Relaxed structures: ZnSiBi2

Films of ZnSiBi2 with (11-20) faces were cut to different thicknesses. Each has the bulk's composition, and bare surfaces. Indices refer to the conventional cell of the ordered crystal (R3m). The in-plane lattice was held at the bulk's, and all atoms relaxed.

The (11-20) surface of ZnSiBi2 (R3m), 4.5 Å film, relaxed in PBE:
8
Lattice="7.7062 0.0001 0 -2.6398 7.3523 0 0 0 15.2551" pbc="T T F"
Bi -1.193 6.246 5.944
Bi 3.988 2.614 6.571
Si 3.499 0.018 7.156
Zn -1.281 3.989 7.467
Zn 0.038 0.313 7.788
Si 2.179 3.694 8.099
Bi 2.668 6.29 8.684
Bi 0.127 2.57 9.311

The (11-20) surface of ZnSiBi2 (R3m), 6.8 Å film, relaxed in PBE:
12
Lattice="7.7062 0.0001 0 -2.6398 7.3523 0 0 0 17.5102" pbc="T T F"
Bi -1.325 6.506 6.125
Bi 3.767 2.619 6.535
Zn 6.22 3.983 7.107
Si 3.373 0.146 7.554
Bi 0.09 2.473 8.755
Si 2.574 3.577 8.755
Bi 2.929 6.303 8.755
Zn -1.853 7.09 8.755
Si 3.373 0.146 9.956
Zn 6.22 3.983 10.404
Bi 3.767 2.619 10.975
Bi -1.325 6.506 11.385

The (11-20) surface of ZnSiBi2 (R3m), 9.0 Å film, relaxed in PBE:
16
Lattice="7.7062 0.0001 0 -2.6398 7.3523 0 0 0 19.7654" pbc="T T F"
Bi -1.272 6.501 5.922
Bi 3.688 2.712 6.549
Si 3.486 0.08 7.121
Zn 6.147 4.012 7.062
Zn -2.03 7.28 8.493
Bi -0.071 2.578 8.837
Si 2.441 3.556 8.835
Bi 2.703 6.367 8.79
Bi -1.391 6.254 10.928
Si 1.121 7.232 10.931
Bi 4.023 2.69 10.975
Zn -0.71 3.604 11.272
Si 2.166 3.757 12.645
Zn 7.467 0.336 12.704
Bi 2.368 6.388 13.216
Bi 0.048 2.825 13.843
